Orthorhombic AgCuVO3 from first principles

The starting structure is that of Ag2BiO3 (Pnna), with Bi replaced by V, and the Ag on one of its sites replaced by Cu.

Method
VASP relaxed the atoms and the lattice in PBE+U, with PBE PAW potentials (O, V_pv, Cu, Ag), a 520 eV cutoff, Gaussian smearing of 0.05 eV, U = 3.25 eV on V d and 4×4×3 k-points along the computed cell's own vectors. r2SCAN was run once at that geometry, with no U, from the same starting spins. The spins are collinear and spin–orbit coupling is left out, so no moment has an orbital part. An atom's moment is the part within a sphere round it, so the atoms' moments needn't add up to the cell's. In a test, such moments on V to Ni lay typically 0.2 to 0.4 μB from measured ordered moments. In a test, a search of spin orders like the one below ended with antiparallel spins for three in four known antiferromagnets, and with parallel ones for seven in eight ferromagnets.

Computing times, on virtual CPUs of a shared server
Method | k-points | Work | Runs | Total CPU time
PBE+U (VASP) | 4×4×3 | 1 cell of 24 atoms, relaxed | 5 | 3.2 h
r2SCAN (VASP) | 4×4×3 | 1 cell of 24 atoms, fixed geometry | 1 | 79 min
A total includes any relaxation, mostly from another method's geometry, and further runs for band edges, spin states, other properties or references, whose cells and meshes can differ.

The PBE+U formation energy is against the pure elements, each relaxed by the same method but with no U on V. It includes the fitted corrections of Wang et al. (2021) that the Materials Project uses: −0.687 eV for each O and −1.700 eV for each V. In a test on known compounds, such values lay typically 0.05 eV per atom from measured enthalpies, and over 0.18 in one case of ten. It doesn't show whether the crystal is stable against other compounds.

Structure
The crystal is orthorhombic (Pnna). Its 24-atom cell in extended XYZ format, in Å:
24
Lattice="5.3986 0 0 0 6.006 0 0 0 8.539" pbc="T T T"
O 2.348 3.965 4.914
O 3.051 0.962 0.644
O 5.047 5.044 0.644
O 2.348 5.044 7.895
O 5.047 3.965 3.625
O 1.879 4.504 2.135
O 0.352 0.962 7.895
O 0.82 1.501 2.135
O 3.52 1.501 6.404
O 3.051 2.041 3.625
O 4.578 4.504 6.404
O 0.352 2.041 4.914
V 1.35 3.003 3.359
V 4.049 3.003 5.18
V 4.049 0 7.628
V 1.35 0 0.911
Cu 3.84 4.504 2.135
Cu 1.141 4.504 6.404
Cu 4.258 1.501 2.135
Cu 1.558 1.501 6.404
Ag 2.699 0 4.27
Ag 0 0 4.27
Ag 0 3.003 0
Ag 2.699 3.003 0

Spin moments in μB, in the same order of atoms:
PBE+U: −0.06 −0.06 −0.06 −0.06 −0.06 −0.07 −0.06 −0.07 −0.07 −0.06 −0.07 −0.06 1.26 1.26 1.26 1.26 −0.12 −0.12 −0.12 −0.12 0.00 0.00 0.00 0.00
r2SCAN: −0.07 −0.07 −0.07 −0.07 −0.07 −0.09 −0.07 −0.09 −0.09 −0.07 −0.09 −0.07 1.29 1.29 1.29 1.29 −0.14 −0.14 −0.14 −0.14 0.00 0.00 0.00 0.00

Results
Property | Method and value
Net spin moment of the 24-atom cell | PBE+U gives 4.00 μB, r2SCAN gives 4.00 μB
Formation energy | PBE+U gives −1.380 eV/atom
Volume | PBE+U gives 11.54 Å³ per atom

In PBE+U the state given has parallel spins, and a gap at the computed k-points. Its spins started with sizes of 3 μB on V and 1 μB on Cu. The crystal was first relaxed from a start with parallel spins, and two other patterns of signs were then tried at that geometry. The first state is the one given. The nearest other had antiparallel spins that cancel, and lay 20 meV per atom of V above it. An order that wasn't tried may lie lower. The relaxation kept the symmetry of the atoms and their starting spins. Any distortions of under 0.02 Å were then averaged out.